Relaxed structures: In4Al2As3Sb3

In In4Al2As3Sb3, one Sb atom in 9 (site 3 of 3) was replaced by Si, Ge or Sn. All runs used one cell of 36 atoms, in which the atoms and the lattice relaxed.

Si substituting for Sb (site 3 of 3) in In4Al2As3Sb3 (P3m1), 1 in 9, relaxed in PBEsol (VASP):
{"group": "P31m", "cell": {"a": 7.529, "c": 21.323}, "sites": [["Al", "3c", 0, 0.3318, 0.6676], ["Al", "3c", 0, 0.6871, 0.3259], ["As", "1a", 0, 0, 0.882], ["As", "2b", "1/3", "2/3", 0.8824], ["As", "3c", 0, 0.3334, 0.046], ["As", "3c", 0, 0.666, 0.2098], ["In", "1a", 0, 0, 0.0062], ["In", "1a", 0, 0, 0.4784], ["In", "2b", "1/3", "2/3", 0.0064], ["In", "2b", "1/3", "2/3", 0.4917], ["In", "3c", 0, 0.3321, 0.1702], ["In", "3c", 0, 0.6662, 0.842], ["Sb", "2b", "1/3", "2/3", 0.3611], ["Sb", "3c", 0, 0.3236, 0.5431], ["Sb", "3c", 0, 0.6655, 0.7093], ["Si", "1a", 0, 0, 0.3585]]}

Ge substituting for Sb (site 3 of 3) in In4Al2As3Sb3 (P3m1), 1 in 9, relaxed in PBEsol (VASP):
{"group": "P31m", "cell": {"a": 7.537, "c": 21.335}, "sites": [["Al", "3c", 0, 0.332, 0.6679], ["Al", "3c", 0, 0.6843, 0.3254], ["As", "1a", 0, 0, 0.882], ["As", "2b", "1/3", "2/3", 0.8824], ["As", "3c", 0, 0.3333, 0.0458], ["As", "3c", 0, 0.6658, 0.2094], ["Ge", "1a", 0, 0, 0.3576], ["In", "1a", 0, 0, 0.0061], ["In", "1a", 0, 0, 0.4792], ["In", "2b", "1/3", "2/3", 0.0064], ["In", "2b", "1/3", "2/3", 0.4921], ["In", "3c", 0, 0.332, 0.1699], ["In", "3c", 0, 0.6662, 0.8422], ["Sb", "2b", "1/3", "2/3", 0.3614], ["Sb", "3c", 0, 0.3239, 0.5434], ["Sb", "3c", 0, 0.6657, 0.7095]]}

Sn substituting for Sb (site 3 of 3) in In4Al2As3Sb3 (P3m1), 1 in 9, relaxed in PBEsol (VASP):
{"group": "P31m", "cell": {"a": 7.56, "c": 21.525}, "sites": [["Al", "3c", 0, 0.334, 0.6701], ["Al", "3c", 0, 0.6687, 0.321], ["As", "1a", 0, 0, 0.8821], ["As", "2b", "1/3", "2/3", 0.8824], ["As", "3c", 0, 0.3328, 0.0442], ["As", "3c", 0, 0.6644, 0.2066], ["In", "1a", 0, 0, 0.0048], ["In", "1a", 0, 0, 0.4884], ["In", "2b", "1/3", "2/3", 0.0053], ["In", "2b", "1/3", "2/3", 0.4929], ["In", "3c", 0, 0.3315, 0.167], ["In", "3c", 0, 0.6665, 0.8431], ["Sb", "2b", "1/3", "2/3", 0.3622], ["Sb", "3c", 0, 0.3298, 0.5464], ["Sb", "3c", 0, 0.6671, 0.7112], ["Sn", "1a", 0, 0, 0.3604]]}
